Relaxed structures: Zr3S2Se4

A uniaxial stress strained Zr3S2Se4 along [0001]. Positive strain is tensile. The atoms and the rest of the lattice relaxed, so that the only stress is the imposed one.

Zr3S2Se4 (R3), relaxed in rVV10 (our DFT code):
{"group": "R3", "cell": {"a": 6.548, "c": 18.257}, "sites": [["S", "3a", 0, 0, 0.2533], ["S", "3a", 0, 0, 0.92], ["Se", "3a", 0, 0, 0.5766], ["Se", "9b", 0.0006, 0.6701, 0.7532], ["Zr", "9b", 0.004, 0.3334, 0.9969]]}

Zr3S2Se4 (R3), relaxed in HSE06+D3 (VASP):
{"group": "R3", "cell": {"a": 6.465, "c": 18.695}, "sites": [["S", "3a", 0, 0, 0.0769], ["S", "3a", 0, 0, 0.7436], ["Se", "3a", 0, 0, 0.4199], ["Se", "9b", 0.0029, 0.667, 0.9171], ["Zr", "9b", 0, 0.3369, 0.3361]]}

Zr3S2Se4 (R3), -2% uniaxial strain along [0001], relaxed in r2SCAN+D3(BJ) (our DFT code):
{"group": "R3", "cell": {"a": 6.497, "c": 17.887}, "sites": [["S", "3a", 0, 0, 0.253], ["S", "3a", 0, 0, 0.9198], ["Se", "3a", 0, 0, 0.5771], ["Se", "9b", 0.0006, 0.6699, 0.7529], ["Zr", "9b", 0.0039, 0.3334, 0.9971]]}

Zr3S2Se4 (R3), -2% uniaxial strain along [0001], relaxed in rVV10 (our DFT code):
{"group": "R3", "cell": {"a": 6.561, "c": 17.892}, "sites": [["S", "3a", 0, 0, 0.252], ["S", "3a", 0, 0, 0.9187], ["Se", "3a", 0, 0, 0.5755], ["Se", "9b", 0.0008, 0.6703, 0.7544], ["Zr", "9b", 0.0043, 0.3334, 0.9968]]}

Zr3S2Se4 (R3), -2% uniaxial strain along [0001], relaxed in HSE06+D3 (VASP):
{"group": "R3", "cell": {"a": 6.47, "c": 18.329}, "sites": [["S", "3a", 0, 0, 0.0783], ["S", "3a", 0, 0, 0.7449], ["Se", "3a", 0, 0, 0.4212], ["Se", "9b", 0.003, 0.6671, 0.9157], ["Zr", "9b", 0, 0.337, 0.3361]]}

Zr3S2Se4 (R3), -1% uniaxial strain along [0001], relaxed in r2SCAN+D3(BJ) (our DFT code):
{"group": "R3", "cell": {"a": 6.492, "c": 18.07}, "sites": [["S", "3a", 0, 0, 0.2537], ["S", "3a", 0, 0, 0.9204], ["Se", "3a", 0, 0, 0.5777], ["Se", "9b", 0.0006, 0.6698, 0.7523], ["Zr", "9b", 0.0038, 0.3334, 0.9971]]}

Zr3S2Se4 (R3), -1% uniaxial strain along [0001], relaxed in rVV10 (our DFT code):
{"group": "R3", "cell": {"a": 6.554, "c": 18.075}, "sites": [["S", "3a", 0, 0, 0.0806], ["S", "3a", 0, 0, 0.7474], ["Se", "3a", 0, 0, 0.424], ["Se", "9b", 0.0035, 0.6674, 0.9128], ["Zr", "9b", 0.0001, 0.3375, 0.3365]]}

Zr3S2Se4 (R3), -1% uniaxial strain along [0001], relaxed in HSE06+D3 (VASP):
{"group": "R3", "cell": {"a": 6.468, "c": 18.516}, "sites": [["S", "3a", 0, 0, 0.2558], ["S", "3a", 0, 0, 0.9224], ["Se", "3a", 0, 0, 0.5795], ["Se", "9b", 0.0004, 0.6696, 0.7502], ["Zr", "9b", 0.0036, 0.3334, 0.9972]]}

Zr3S2Se4 (R3), +1% uniaxial strain along [0001], relaxed in r2SCAN+D3(BJ) (our DFT code):
{"group": "R3", "cell": {"a": 6.485, "c": 18.435}, "sites": [["S", "3a", 0, 0, 0.0782], ["S", "3a", 0, 0, 0.7449], ["Se", "3a", 0, 0, 0.4211], ["Se", "9b", 0.003, 0.6671, 0.9158], ["Zr", "9b", 0, 0.337, 0.3362]]}

Zr3S2Se4 (R3), +1% uniaxial strain along [0001], relaxed in rVV10 (our DFT code):
{"group": "R3", "cell": {"a": 6.543, "c": 18.44}, "sites": [["S", "3a", 0, 0, 0.0794], ["S", "3a", 0, 0, 0.746], ["Se", "3a", 0, 0, 0.4229], ["Se", "9b", 0.0033, 0.6672, 0.9141], ["Zr", "9b", 0.0001, 0.3373, 0.3364]]}

Zr3S2Se4 (R3), +1% uniaxial strain along [0001], relaxed in HSE06+D3 (VASP):
{"group": "R3", "cell": {"a": 6.464, "c": 18.89}, "sites": [["S", "3a", 0, 0, 0.2572], ["S", "3a", 0, 0, 0.9239], ["Se", "3a", 0, 0, 0.5809], ["Se", "9b", 0.0003, 0.6695, 0.7487], ["Zr", "9b", 0.0035, 0.3334, 0.9973]]}

Zr3S2Se4 (R3), +2% uniaxial strain along [0001], relaxed in r2SCAN+D3(BJ) (our DFT code):
{"group": "R3", "cell": {"a": 6.483, "c": 18.617}, "sites": [["S", "3a", 0, 0, 0.0775], ["S", "3a", 0, 0, 0.7442], ["Se", "3a", 0, 0, 0.4204], ["Se", "9b", 0.0029, 0.6671, 0.9165], ["Zr", "9b", 0, 0.3369, 0.3361]]}

Zr3S2Se4 (R3), +2% uniaxial strain along [0001], relaxed in rVV10 (our DFT code):
{"group": "R3", "cell": {"a": 6.539, "c": 18.622}, "sites": [["S", "3a", 0, 0, 0.2546], ["S", "3a", 0, 0, 0.9213], ["Se", "3a", 0, 0, 0.5778], ["Se", "9b", 0.0005, 0.6699, 0.7518], ["Zr", "9b", 0.0038, 0.3334, 0.9969]]}

Zr3S2Se4 (R3), +2% uniaxial strain along [0001], relaxed in HSE06+D3 (VASP):
{"group": "R3", "cell": {"a": 6.462, "c": 19.077}, "sites": [["S", "3a", 0, 0, 0.2579], ["S", "3a", 0, 0, 0.9246], ["Se", "3a", 0, 0, 0.5816], ["Se", "9b", 0.0002, 0.6694, 0.748], ["Zr", "9b", 0.0035, 0.3333, 0.9973]]}

Zr3S2Se4 (R3), +2% uniaxial strain along [0001], other dimensions held, relaxed in r2SCAN+D3(BJ) (our DFT code):
{"group": "R3", "cell": {"a": 6.489, "c": 18.617}, "sites": [["S", "3a", 0, 0, 0.2559], ["S", "3a", 0, 0, 0.9226], ["Se", "3a", 0, 0, 0.5796], ["Se", "9b", 0.0004, 0.6696, 0.7501], ["Zr", "9b", 0.0036, 0.3334, 0.9972]]}

Zr3S2Se4 (R3), +2% uniaxial strain along [0001], other dimensions held, relaxed in rVV10 (our DFT code):
{"group": "R3", "cell": {"a": 6.548, "c": 18.622}, "sites": [["S", "3a", 0, 0, 0.2548], ["S", "3a", 0, 0, 0.9215], ["Se", "3a", 0, 0, 0.5779], ["Se", "9b", 0.0005, 0.6699, 0.7517], ["Zr", "9b", 0.0039, 0.3334, 0.9969]]}

Zr3S2Se4 (R3), +2% uniaxial strain along [0001], other dimensions held, relaxed in HSE06+D3 (VASP):
{"group": "R3", "cell": {"a": 6.465, "c": 19.077}, "sites": [["S", "3a", 0, 0, 0.2579], ["S", "3a", 0, 0, 0.9246], ["Se", "3a", 0, 0, 0.5816], ["Se", "9b", 0.0002, 0.6695, 0.748], ["Zr", "9b", 0.0035, 0.3333, 0.9973]]}
